Relaxed structures: In2SbAs

Films of In2SbAs with (11-20) faces were cut to different thicknesses. Each has the bulk's composition, and bare surfaces. Indices refer to the conventional cell of the ordered crystal (R3m). On the cubic axes of the simpler crystal in which Sb and As aren't told apart, (11-20) is of the type {110}. The in-plane lattice was held at the bulk's, and all atoms relaxed.

The (11-20) surface of In2SbAs (R3m), 4.5 Å film, relaxed in PBE (VASP):
8
Lattice="7.8644 0.0002 0 -2.6174 7.4092 0 0 0 15.2681" pbc="T T F"
Sb 6.361 1.068 6.066
As 1.114 4.766 6.344
In -1.066 3.597 7.328
In 1.464 7.24 7.291
In -2.374 7.302 7.94
In 2.773 3.535 7.977
As 2.423 1.061 8.924
Sb 5.052 4.773 9.202

The (11-20) surface of In2SbAs (R3m), 6.8 Å film, relaxed in PBE (VASP):
12
Lattice="7.8644 0.0002 0 -2.6174 7.4092 0 0 0 17.5361" pbc="T T F"
Sb 6.594 0.868 6.135
As 1.337 4.64 6.35
In -1.044 3.6 6.878
In 1.439 7.238 6.979
In 7.685 0.243 8.768
As 2.432 1.068 8.768
In 2.296 3.832 8.768
Sb 5.038 4.769 8.768
In 1.439 7.238 10.557
In -1.044 3.6 10.658
As 1.337 4.64 11.186
Sb 6.594 0.868 11.401

The (11-20) surface of In2SbAs (R3m), 9.1 Å film, relaxed in PBE (VASP):
16
Lattice="7.8644 0.0002 0 -2.6174 7.4092 0 0 0 19.8042" pbc="T T F"
Sb 6.563 0.889 6.022
As 1.332 4.641 6.395
In -1.007 3.539 7.017
In 1.518 7.218 7.115
In -0.048 0.143 8.503
In 2.401 3.759 8.697
As 2.488 1.023 8.832
Sb 5.117 4.72 8.903
Sb 6.426 1.016 10.901
As 1.179 4.728 10.972
In 3.71 0.055 11.107
In -1.357 3.847 11.301
In 2.827 3.514 12.689
In -2.315 7.243 12.787
As 2.641 0.937 13.409
Sb 5.254 4.594 13.783
